Relaxed structures: Sc3AlN4

Films of Sc3AlN4 with (010) faces were cut to different thicknesses. Each has the bulk's composition, and bare surfaces. Indices refer to the conventional cell of the ordered crystal (C2/m). On the cubic axes of the simpler crystal in which Al and Sc aren't told apart, (010) is of the type {110}. The in-plane lattice was held at the bulk's, and all atoms relaxed.

Sc3AlN4 (C2/m), relaxed in PBEsol (Quantum ESPRESSO):
{"group": "C2/m", "cell": {"a": 10.234, "b": 3.092, "c": 5.372, "beta": 99.57}, "sites": [["Al", "2b", 0, 0.5, 0], ["N", "4i", 0.1179, 0, 0.8832], ["N", "4i", 0.1239, 0.5, 0.3679], ["Sc", "2c", 0, 0, 0.5], ["Sc", "4i", 0.2491, 0.5, 0.7526]]}

The (010) surface of Sc3AlN4 (C2/m), 4.6 Å film, relaxed in PBEsol (Quantum ESPRESSO):
24
Lattice="5.3717 0 0 -1.701 10.0913 0 0 0 16.0919" pbc="T T F"
N 1.5 1.069 6.517
Sc 3.897 2.586 6.51
Sc -0.226 7.505 6.51
N 2.171 9.022 6.517
N 0.036 3.884 6.615
Sc 1.835 5.046 6.598
N 3.635 6.207 6.615
Al 0 0 6.748
Sc 2.686 0 8.046
N 4.457 1.335 8.046
Sc 1.033 2.448 8.046
N 2.791 3.761 8.046
Al -0.851 5.046 8.046
N 0.879 6.33 8.046
Sc 2.637 7.644 8.046
N -0.786 8.756 8.046
Al 0 0 9.344
N 0.036 3.884 9.477
Sc 1.835 5.046 9.494
N 3.635 6.207 9.477
N 1.5 1.069 9.575
Sc 3.897 2.586 9.582
Sc -0.226 7.505 9.582
N 2.171 9.022 9.575

The (010) surface of Sc3AlN4 (C2/m), 6.2 Å film, relaxed in PBEsol (Quantum ESPRESSO):
32
Lattice="5.3717 0 0 -1.701 10.0913 0 0 0 17.6378" pbc="T T F"
Sc 3.695 2.472 6.537
N 0.009 3.785 6.536
Sc 1.835 5.046 6.524
N 3.662 6.306 6.536
Sc -0.025 7.62 6.537
N 1.575 1.09 6.617
N 2.096 9.001 6.617
Al 0 0 6.974
Al -0.851 5.046 7.654
Sc 0.911 2.525 7.94
N 2.775 3.799 7.852
N 0.895 6.292 7.852
Sc 2.76 7.566 7.94
Sc 2.686 0 7.965
N 4.447 1.311 8.019
N -0.776 8.78 8.019
N 0.074 3.735 9.619
N 3.596 6.357 9.619
Sc 3.61 2.52 9.698
Sc 1.835 5.046 9.673
Sc 0.06 7.571 9.698
N 1.746 1.246 9.785
N 1.925 8.845 9.785
Al 0 0 9.983
Al -0.851 5.046 10.664
N 2.946 3.955 11.021
N 0.724 6.136 11.021
Sc 2.686 0 11.114
N 4.512 1.261 11.102
Sc 0.826 2.574 11.1
Sc 2.845 7.517 11.1
N -0.841 8.831 11.102

The (010) surface of Sc3AlN4 (C2/m), 7.7 Å film, relaxed in PBEsol (Quantum ESPRESSO):
40
Lattice="5.3717 0 0 -1.701 10.0913 0 0 0 19.1837" pbc="T T F"
N 1.501 1.085 6.535
Sc 3.84 2.557 6.537
Sc -0.169 7.534 6.537
N 2.17 9.006 6.535
N -0.002 3.853 6.631
Sc 1.835 5.046 6.576
N 3.673 6.238 6.631
Al 0 0 6.856
Sc 2.686 0 7.921
N 2.752 3.776 7.94
N 0.919 6.316 7.94
Sc 0.973 2.489 7.984
Al -0.851 5.046 8.015
Sc 2.698 7.602 7.984
N 4.489 1.273 8.071
N -0.818 8.819 8.071
Al 0 0 9.592
N 1.747 1.225 9.592
Sc 3.654 2.516 9.592
N -0.028 3.899 9.592
Sc 1.835 5.046 9.592
N 3.699 6.192 9.592
Sc 0.017 7.575 9.592
N 1.923 8.866 9.592
N 4.489 1.273 11.112
N -0.818 8.819 11.112
Sc 0.973 2.489 11.2
N 2.752 3.776 11.244
Al -0.851 5.046 11.169
N 0.919 6.316 11.244
Sc 2.698 7.602 11.2
Sc 2.686 0 11.263
Al 0 0 12.328
N 1.501 1.085 12.649
Sc 3.84 2.557 12.647
N -0.002 3.853 12.553
Sc 1.835 5.046 12.608
N 3.673 6.238 12.553
Sc -0.169 7.534 12.647
N 2.17 9.006 12.649
